Relaxed structures: Pb4SnSe5

In Pb4SnSe5, every Se atom was replaced by S or Te. Each began in the structure of Pb4SnSe5, and the atoms and the lattice relaxed within its symmetry.

Pb4SnSe5 (I4/mmm), relaxed in revTPSS (VASP):
{"group": "I4/mmm", "cell": {"a": 4.324, "c": 30.576}, "sites": [["Pb", "4e", 0, 0, 0.1995], ["Pb", "4e", 0, 0, 0.4004], ["Se", "2b", 0, 0, 0.5], ["Se", "4e", 0, 0, 0.098], ["Se", "4e", 0, 0, 0.2997], ["Sn", "2a", 0, 0, 0]]}

Pb4SnS5 (I4/mmm), relaxed in PBEsol (VASP):
{"group": "I4/mmm", "cell": {"a": 4.15, "c": 29.349}, "sites": [["Pb", "4e", 0, 0, 0.1996], ["Pb", "4e", 0, 0, 0.4005], ["S", "2b", 0, 0, 0.5], ["S", "4e", 0, 0, 0.0975], ["S", "4e", 0, 0, 0.2995], ["Sn", "2a", 0, 0, 0]]}

Pb4SnS5 (I4/mmm), relaxed in revTPSS (VASP):
{"group": "I4/mmm", "cell": {"a": 4.184, "c": 29.577}, "sites": [["Pb", "4e", 0, 0, 0.1996], ["Pb", "4e", 0, 0, 0.4006], ["S", "2b", 0, 0, 0.5], ["S", "4e", 0, 0, 0.0977], ["S", "4e", 0, 0, 0.2995], ["Sn", "2a", 0, 0, 0]]}

Pb4SnTe5 (I4/mmm), relaxed in revTPSS (VASP):
{"group": "I4/mmm", "cell": {"a": 4.568, "c": 32.29}, "sites": [["Pb", "4e", 0, 0, 0.1992], ["Pb", "4e", 0, 0, 0.4002], ["Sn", "2a", 0, 0, 0], ["Te", "2b", 0, 0, 0.5], ["Te", "4e", 0, 0, 0.0982], ["Te", "4e", 0, 0, 0.2996]]}

Pb4SnTe5 (I4/mmm), relaxed in PBE (CP2K):
{"group": "I4/mmm", "cell": {"a": 4.628, "c": 32.722}, "sites": [["Pb", "4e", 0, 0, 0.1995], ["Pb", "4e", 0, 0, 0.4002], ["Sn", "2a", 0, 0, 0], ["Te", "2b", 0, 0, 0.5], ["Te", "4e", 0, 0, 0.0986], ["Te", "4e", 0, 0, 0.2998]]}

Pb4SnS5 (I4/mmm), held on the lattice of Pb4SnSe5, relaxed in PBEsol (VASP):
{"group": "I4/mmm", "cell": {"a": 4.293, "c": 30.364}, "sites": [["Pb", "4e", 0, 0, 0.2008], ["Pb", "4e", 0, 0, 0.4019], ["S", "2b", 0, 0, 0.5], ["S", "4e", 0, 0, 0.097], ["S", "4e", 0, 0, 0.2987], ["Sn", "2a", 0, 0, 0]]}

Pb4SnS5 (I4/mmm), held on the lattice of Pb4SnSe5, relaxed in revTPSS (VASP):
{"group": "I4/mmm", "cell": {"a": 4.324, "c": 30.576}, "sites": [["Pb", "4e", 0, 0, 0.2009], ["Pb", "4e", 0, 0, 0.402], ["S", "2b", 0, 0, 0.5], ["S", "4e", 0, 0, 0.097], ["S", "4e", 0, 0, 0.2987], ["Sn", "2a", 0, 0, 0]]}

Pb4SnS5 (I4/mmm), held on the lattice of Pb4SnSe5, relaxed in PBE (CP2K):
{"group": "I4/mmm", "cell": {"a": 4.375, "c": 30.937}, "sites": [["Pb", "4e", 0, 0, 0.2016], ["Pb", "4e", 0, 0, 0.4023], ["S", "2b", 0, 0, 0.5], ["S", "4e", 0, 0, 0.0968], ["S", "4e", 0, 0, 0.2981], ["Sn", "2a", 0, 0, 0]]}
